Relaxed structures: Sr2ScS3F

Hydrostatic pressure was applied to Sr2ScS3F. The atoms and the lattice relaxed at each pressure.

Sr2ScS3F (I4mm), at 1.5 GPa, relaxed in PBE (VASP):
{"group": "I4mm", "cell": {"a": 4.955, "c": 13.688}, "sites": [["F", "2a", 0, 0, 0.8294], ["S", "2a", 0, 0, 0.1748], ["S", "4b", 0, 0.5, 0.4893], ["Sc", "2a", 0, 0, 0.9901], ["Sr", "2a", 0, 0, 0.3746], ["Sr", "2a", 0, 0, 0.6526]]}

Sr2ScS3F (I4mm), at 3 GPa, relaxed in PBE (VASP):
{"group": "I4mm", "cell": {"a": 4.912, "c": 13.603}, "sites": [["F", "2a", 0, 0, 0.8291], ["S", "2a", 0, 0, 0.1749], ["S", "4b", 0, 0.5, 0.4899], ["Sc", "2a", 0, 0, 0.9898], ["Sr", "2a", 0, 0, 0.3744], ["Sr", "2a", 0, 0, 0.652]]}

Sr2ScS3F (I4mm), at 4.5 GPa, relaxed in PBE (VASP):
{"group": "I4mm", "cell": {"a": 4.872, "c": 13.525}, "sites": [["F", "2a", 0, 0, 0.8287], ["S", "2a", 0, 0, 0.1751], ["S", "4b", 0, 0.5, 0.4905], ["Sc", "2a", 0, 0, 0.9896], ["Sr", "2a", 0, 0, 0.3742], ["Sr", "2a", 0, 0, 0.6515]]}
